Relaxed structures: Hf2TiPd4As4

In Hf2TiPd4As4, every As atom was replaced by P or Bi. Each began in the structure of Hf2TiPd4As4, and the atoms and the lattice relaxed within its symmetry.

Hf2TiPd4As4 (Pm), relaxed in PBEsol (VASP):
{"group": "Pm", "cell": {"a": 6.399, "b": 3.846, "c": 7.608, "beta": 90.51}, "sites": [["As", "1a", 0.2065, 0, 0.682], ["As", "1a", 0.6678, 0, 0.4257], ["As", "1b", 0.2373, 0.5, 0.197], ["As", "1b", 0.7052, 0.5, 0.9406], ["Hf", "1a", 0.9998, 0, 0.9996], ["Hf", "1b", 0.9154, 0.5, 0.6208], ["Pd", "1a", 0.092, 0, 0.3715], ["Pd", "1a", 0.6036, 0, 0.7432], ["Pd", "1b", 0.3079, 0.5, 0.8726], ["Pd", "1b", 0.8197, 0.5, 0.2517], ["Ti", "1a", 0.4951, 0, 0.126]]}

Hf2TiPd4P4 (Pm), relaxed in PBEsol (VASP):
{"group": "Pm", "cell": {"a": 6.283, "b": 3.723, "c": 7.38, "beta": 90.88}, "sites": [["Hf", "1a", 0.9939, 0, 0.9949], ["Hf", "1b", 0.9188, 0.5, 0.6255], ["P", "1a", 0.2057, 0, 0.6845], ["P", "1a", 0.6801, 0, 0.4275], ["P", "1b", 0.2277, 0.5, 0.1889], ["P", "1b", 0.6994, 0.5, 0.941], ["Pd", "1a", 0.1074, 0, 0.3723], ["Pd", "1a", 0.5996, 0, 0.7397], ["Pd", "1b", 0.3117, 0.5, 0.8704], ["Pd", "1b", 0.8132, 0.5, 0.2523], ["Ti", "1a", 0.4928, 0, 0.1337]]}

Hf2TiPd4Bi4 (Pm), relaxed in PBEsol (VASP):
{"group": "Pm", "cell": {"a": 7.214, "b": 4.414, "c": 7.359, "beta": 91.08}, "sites": [["Bi", "1a", 0.2712, 0, 0.7065], ["Bi", "1a", 0.6929, 0, 0.3594], ["Bi", "1b", 0.2974, 0.5, 0.2913], ["Bi", "1b", 0.6469, 0.5, 0.9351], ["Hf", "1a", 0.9578, 0, 0.0088], ["Hf", "1b", 0.9349, 0.5, 0.612], ["Pd", "1a", 0.0798, 0, 0.3826], ["Pd", "1a", 0.701, 0, 0.7266], ["Pd", "1b", 0.1556, 0.5, 0.9211], ["Pd", "1b", 0.9048, 0.5, 0.223], ["Ti", "1a", 0.408, 0, 0.0643]]}

Hf2TiPd4P4 (Pm), held on the lattice of Hf2TiPd4As4, relaxed in r2SCAN (VASP):
{"group": "Pm", "cell": {"a": 6.487, "b": 3.861, "c": 7.66, "beta": 90.73}, "sites": [["Hf", "1a", 0.9952, 0, 0.9968], ["Hf", "1b", 0.9177, 0.5, 0.6232], ["P", "1a", 0.1918, 0, 0.6912], ["P", "1a", 0.6921, 0, 0.4265], ["P", "1b", 0.2264, 0.5, 0.182], ["P", "1b", 0.7047, 0.5, 0.9384], ["Pd", "1a", 0.0974, 0, 0.3727], ["Pd", "1a", 0.6074, 0, 0.7403], ["Pd", "1b", 0.3116, 0.5, 0.8722], ["Pd", "1b", 0.8119, 0.5, 0.2472], ["Ti", "1a", 0.494, 0, 0.1405]]}

Hf2TiPd4P4 (Pm), held on the lattice of Hf2TiPd4As4, relaxed in PBEsol (VASP):
{"group": "Pm", "cell": {"a": 6.4, "b": 3.844, "c": 7.609, "beta": 90.5}, "sites": [["Hf", "1a", 0.994, 0, 0.9963], ["Hf", "1b", 0.9195, 0.5, 0.6248], ["P", "1a", 0.2004, 0, 0.689], ["P", "1a", 0.6913, 0, 0.4264], ["P", "1b", 0.2225, 0.5, 0.1834], ["P", "1b", 0.7002, 0.5, 0.9403], ["Pd", "1a", 0.0996, 0, 0.3734], ["Pd", "1a", 0.6046, 0, 0.741], ["Pd", "1b", 0.3119, 0.5, 0.8707], ["Pd", "1b", 0.8133, 0.5, 0.2493], ["Ti", "1a", 0.493, 0, 0.1363]]}
